Relaxed structures: YAsS

Films of YAsS with (010) faces were cut to different thicknesses. Each has the bulk's composition, and bare surfaces. The in-plane lattice was held at the bulk's, and all atoms relaxed.

YAsS (Pnma), relaxed in r2SCAN:
{"group": "Pnma", "cell": {"a": 17.008, "b": 3.818, "c": 3.859}, "sites": [["As", "4c", 0.0017, 0.25, 0.7122], ["S", "4c", 0.187, 0.75, 0.7372], ["Y", "4c", 0.1459, 0.25, 0.2344]]}

The (010) surface of YAsS (Pnma), 3.8 Å film, relaxed in PBEsol:
12
Lattice="3.8046 0 0 0 16.7798 0 0 0 14.8851" pbc="T T F"
S 2.853 3.861 5.913
S 2.853 12.251 5.913
As 0.951 8.115 6.625
As 0.951 16.505 6.625
Y 0.951 2.602 7.145
Y 0.951 10.992 7.145
Y 2.853 5.788 7.74
Y 2.853 14.178 7.74
As 2.853 0.275 8.26
As 2.853 8.665 8.26
S 0.951 4.528 8.972
S 0.951 12.918 8.972

The (010) surface of YAsS (Pnma), 3.8 Å film, relaxed in r2SCAN:
12
Lattice="3.8594 0 0 0 17.0092 0 0 0 14.8851" pbc="T T F"
S 2.895 3.89 5.917
S 2.895 12.395 5.917
As 0.965 8.239 6.627
As 0.965 16.743 6.627
Y 0.965 2.636 7.151
Y 0.965 11.141 7.151
Y 2.895 5.868 7.734
Y 2.895 14.373 7.734
As 2.895 0.266 8.258
As 2.895 8.771 8.258
S 0.965 4.614 8.968
S 0.965 13.119 8.968

The (010) surface of YAsS (Pnma), 5.7 Å film, relaxed in PBEsol:
18
Lattice="3.8046 0 0 0 16.7798 0 0 0 16.7703" pbc="T T F"
S 2.853 3.276 6.48
As 0.951 8.217 6.512
S 2.854 11.665 6.48
As 0.951 16.606 6.512
Y 2.853 5.84 6.622
Y 2.854 14.23 6.622
As 2.854 0.012 8.385
Y 0.951 2.626 8.385
S 0.951 5.329 8.385
As 2.853 8.402 8.385
Y 0.951 11.016 8.385
S 0.951 13.719 8.385
Y 2.853 5.84 10.148
Y 2.854 14.23 10.148
S 2.853 3.276 10.29
As 0.951 8.217 10.258
S 2.854 11.665 10.29
As 0.951 16.606 10.258

The (010) surface of YAsS (Pnma), 5.7 Å film, relaxed in r2SCAN:
18
Lattice="3.8594 0 0 0 17.0092 0 0 0 16.7703" pbc="T T F"
S 2.895 3.338 6.464
As 0.965 8.306 6.497
S 2.895 11.843 6.464
As 0.965 16.81 6.497
Y 2.895 5.918 6.612
Y 2.895 14.422 6.612
As 2.895 0.013 8.385
Y 0.965 2.681 8.385
S 0.965 5.398 8.385
As 2.895 8.518 8.385
Y 0.965 11.186 8.385
S 0.965 13.902 8.385
Y 2.895 5.918 10.158
Y 2.895 14.422 10.158
S 2.895 3.338 10.306
As 0.965 8.306 10.273
S 2.895 11.843 10.306
As 0.965 16.81 10.273

The (010) surface of YAsS (Pnma), 7.5 Å film, relaxed in PBEsol:
24
Lattice="3.8046 0 0 0 16.7798 0 0 0 18.6554" pbc="T T F"
S 2.853 3.395 6.228
S 2.853 11.785 6.228
As 0.951 8.275 6.501
As 0.951 16.665 6.501
Y 2.853 5.863 6.959
Y 2.853 14.252 6.959
Y 0.951 2.562 7.923
Y 0.951 10.951 7.923
As 2.853 0.079 8.186
As 2.853 8.469 8.186
S 0.951 5.306 8.68
S 0.951 13.696 8.68
S 2.853 3.084 9.976
S 2.853 11.473 9.976
As 0.951 8.31 10.469
As 0.951 16.7 10.469
Y 2.853 5.828 10.733
Y 2.853 14.218 10.733
Y 0.951 2.527 11.696
Y 0.951 10.917 11.696
As 2.853 0.115 12.155
As 2.853 8.505 12.155
S 0.951 4.995 12.428
S 0.951 13.385 12.428

The (010) surface of YAsS (Pnma), 7.5 Å film, relaxed in r2SCAN:
24
Lattice="3.8594 0 0 0 17.0092 0 0 0 18.6554" pbc="T T F"
S 2.895 3.553 6.166
S 2.895 12.057 6.166
As 0.965 8.448 6.401
As 0.965 16.953 6.401
Y 2.895 6.028 6.961
Y 2.895 14.532 6.961
Y 0.965 2.671 7.822
Y 0.965 11.176 7.822
As 2.895 0.161 8.072
As 2.895 8.665 8.072
S 0.965 5.413 8.68
S 0.965 13.918 8.68
S 2.895 3.091 9.976
S 2.895 11.596 9.976
As 0.965 8.344 10.583
As 0.965 16.848 10.583
Y 2.895 5.833 10.833
Y 2.895 14.338 10.833
Y 0.965 2.477 11.694
Y 0.965 10.982 11.694
As 2.895 0.057 12.254
As 2.895 8.561 12.254
S 0.965 4.952 12.489
S 0.965 13.457 12.489

The (010) surface of YAsS (Pnma), 9.4 Å film, relaxed in PBEsol:
30
Lattice="3.8046 0 0 0 16.7798 0 0 0 20.5405" pbc="T T F"
S 2.853 3.254 6.434
S 2.853 11.644 6.434
As 0.951 8.272 6.519
As 0.951 16.661 6.519
Y 2.854 5.809 6.754
Y 2.853 14.199 6.754
Y 0.951 2.528 8.239
Y 0.951 10.918 8.239
As 2.853 8.345 8.269
As 2.854 16.735 8.269
S 0.951 5.265 8.489
S 0.951 13.655 8.489
As 0.951 0.077 10.27
S 2.853 3.148 10.27
Y 2.853 6.023 10.27
As 0.951 8.467 10.27
S 2.853 11.538 10.27
Y 2.853 14.413 10.27
S 0.951 5.265 12.051
S 0.951 13.655 12.051
Y 0.951 2.528 12.302
As 2.853 8.345 12.271
Y 0.951 10.918 12.302
As 2.854 16.735 12.271
Y 2.854 5.809 13.786
Y 2.853 14.199 13.786
As 0.951 8.272 14.021
As 0.951 16.661 14.021
S 2.853 3.254 14.107
S 2.853 11.644 14.107

The (010) surface of YAsS (Pnma), 9.4 Å film, relaxed in r2SCAN:
30
Lattice="3.8594 0 0 0 17.0092 0 0 0 20.5405" pbc="T T F"
S 2.895 3.318 6.4
S 2.895 11.823 6.4
As 0.965 8.364 6.48
As 0.965 16.868 6.48
Y 2.895 5.89 6.727
Y 2.895 14.394 6.727
Y 0.965 2.572 8.209
As 2.895 8.462 8.229
Y 0.965 11.077 8.209
As 2.895 16.966 8.229
S 0.965 5.337 8.47
S 0.965 13.841 8.47
As 0.965 0.06 10.27
S 2.895 3.186 10.27
Y 2.895 6.103 10.27
As 0.965 8.565 10.27
S 2.895 11.69 10.27
Y 2.895 14.608 10.27
S 0.965 5.337 12.071
S 0.965 13.841 12.071
Y 0.965 2.572 12.332
As 2.895 8.462 12.312
Y 0.965 11.077 12.332
As 2.895 16.966 12.312
Y 2.895 5.89 13.814
Y 2.895 14.394 13.814
S 2.895 3.318 14.141
As 0.965 8.364 14.06
S 2.895 11.823 14.141
As 0.965 16.868 14.06
